Crystal record: Ta2Si3C4Ge (P3m1)

This crystal was modelled from Sn2Si3C4Ge (P3m1; itself made from SiC by substitution) by replacing Sn by Ta.

How was it computed?
VASP relaxed the cell in rev-vdW-DF2, with PBE PAW potentials (C, Si, Ge_d, Ta_pv), a 520 eV cutoff, Gaussian smearing of 0.1 eV.

Computing times, on virtual CPUs of a shared server
Method | k-points | Work | Runs | Total CPU time
rev-vdW-DF2 (VASP) | 12×12×2 | 4 cells of 10 atoms, relaxed | 22 | 89 min
LAK (VASP) | 12×12×2 | 4 cells of 10 atoms, fixed geometry | 15 | 95 min
This crystal was computed as one of a series. A total includes any relaxation, mostly from another method's geometry, and further runs for band edges, spin states, other properties or references, whose cells and meshes can differ.

A machine-learned potential finds that this structure, once disturbed, distorts and gains at least 66 meV per atom. The formation energy's elemental references include diamond-cubic C. The density of states is a broadened average over interpolated bands, and can be 20% or more from the value at the Fermi level itself.

Where are the atoms?
The crystal is trigonal (P3m1). Its primitive cell in POSCAR format:
Ta2Si3C4Ge
1.0
-1.5499 2.6844 0
-1.5499 -2.6844 0
0 0 15.4994
C Si Ge Ta
4 3 1 2
Direct
0 0 0.9658
0.6667 0.3333 0.29
0.3333 0.6667 0.1283
0.3333 0.6667 0.804
0 0 0.8415
0.3333 0.6667 0.0051
0.6667 0.3333 0.1679
0 0 0.5242
0 0 0.3555
0.3333 0.6667 0.6678

What does the calculation predict?
Property | rev-vdW-DF2
Formation energy (eV/atom) | 0.007
Volume per atom (Å³) | 12.90
Density of states at E_F (states/eV per atom) | 0.47

It has no band gap in rev-vdW-DF2, and the states at the Fermi level are mainly Ta d.